Relaxed structures: Zr5CdPb3

One point defect at a time was put into Zr5CdPb3: Cd vacancy; Cd-on-Pb antisite. The perfect cell has 36 atoms. Its lattice was held, and the atoms relaxed.

Zr5CdPb3 (P63/mcm), relaxed in r2SCAN (VASP):
{"group": "P6_3/mcm", "cell": {"a": 8.879, "c": 5.999}, "sites": [["Cd", "2b", 0, 0, 0], ["Pb", "6g", 0, 0.3791, 0.75], ["Zr", "4d", "1/3", "2/3", 0], ["Zr", "6g", 0, 0.281, 0.25]]}

Zr5CdPb3 (P63/mcm), relaxed in PBEsol (VASP):
{"group": "P6_3/mcm", "cell": {"a": 8.794, "c": 5.937}, "sites": [["Cd", "2b", 0, 0, 0], ["Pb", "6g", 0, 0.3784, 0.25], ["Zr", "4d", "1/3", "2/3", 0], ["Zr", "6g", 0, 0.2818, 0.75]]}

A neutral Cd vacancy in Zr5CdPb3 (P63/mcm), 36-atom cell, relaxed in r2SCAN (VASP):
{"group": "P-31m", "cell": {"a": 8.879, "c": 11.998}, "sites": [["Cd", "1b", 0, 0, 0.5], ["Cd", "2e", 0, 0, 0.2538], ["Pb", "6k", 0, 0.3766, 0.3721], ["Pb", "6k", 0, 0.3849, 0.8742], ["Zr", "2c", "1/3", "2/3", 0], ["Zr", "2d", "1/3", "2/3", 0.5], ["Zr", "4h", "1/3", "2/3", 0.2492], ["Zr", "6k", 0, 0.2669, 0.1171], ["Zr", "6k", 0, 0.2833, 0.625]]}

A neutral Cd vacancy in Zr5CdPb3 (P63/mcm), 36-atom cell, relaxed in PBEsol (VASP):
{"group": "P-31m", "cell": {"a": 8.794, "c": 11.873}, "sites": [["Cd", "1b", 0, 0, 0.5], ["Cd", "2e", 0, 0, 0.2546], ["Pb", "6k", 0, 0.3758, 0.3714], ["Pb", "6k", 0, 0.3853, 0.8739], ["Zr", "2c", "1/3", "2/3", 0], ["Zr", "2d", "1/3", "2/3", 0.5], ["Zr", "4h", "1/3", "2/3", 0.2493], ["Zr", "6k", 0, 0.2663, 0.1162], ["Zr", "6k", 0, 0.2843, 0.6244]]}

A neutral Cd-on-Pb antisite in Zr5CdPb3 (P63/mcm), 36-atom cell, relaxed in r2SCAN (VASP):
{"group": "Amm2", "cell": {"a": 11.998, "b": 15.378, "c": 8.879}, "sites": [["Cd", "2a", 0, 0, 0.6278], ["Cd", "4c", 0.1216, 0, 0.9977], ["Cd", "4c", 0.3737, 0, 0.9989], ["Pb", "2b", 0.5, 0, 0.6207], ["Pb", "4c", 0.2496, 0, 0.3793], ["Pb", "4d", 0, 0.1871, 0.1891], ["Pb", "4e", 0.5, 0.1895, 0.1889], ["Pb", "8f", 0.251, 0.1891, 0.8104], ["Zr", "2a", 0, 0, 0.293], ["Zr", "2b", 0.5, 0, 0.2803], ["Zr", "4c", 0.2487, 0, 0.7162], ["Zr", "4d", 0, 0.143, 0.8564], ["Zr", "4e", 0.5, 0.1402, 0.8592], ["Zr", "8f", 0.1241, 0.1674, 0.5014], ["Zr", "8f", 0.2502, 0.1405, 0.1406], ["Zr", "8f", 0.375, 0.167, 0.4993]]}

A neutral Cd-on-Pb antisite in Zr5CdPb3 (P63/mcm), 36-atom cell, relaxed in PBEsol (VASP):
{"group": "Amm2", "cell": {"a": 11.873, "b": 15.232, "c": 8.794}, "sites": [["Cd", "2a", 0, 0, 0.3723], ["Cd", "4c", 0.1218, 0, 0.0016], ["Cd", "4c", 0.3738, 0, 0.0014], ["Pb", "2b", 0.5, 0, 0.3788], ["Pb", "4c", 0.2499, 0, 0.6213], ["Pb", "4d", 0, 0.1869, 0.8114], ["Pb", "4e", 0.5, 0.1892, 0.8115], ["Pb", "8f", 0.2508, 0.1888, 0.1892], ["Zr", "2a", 0, 0, 0.7068], ["Zr", "2b", 0.5, 0, 0.7193], ["Zr", "4c", 0.2482, 0, 0.2842], ["Zr", "4d", 0, 0.1429, 0.1444], ["Zr", "4e", 0.5, 0.1407, 0.1412], ["Zr", "8f", 0.1241, 0.1673, 0.4985], ["Zr", "8f", 0.2501, 0.1407, 0.8589], ["Zr", "8f", 0.3749, 0.167, 0.5006]]}
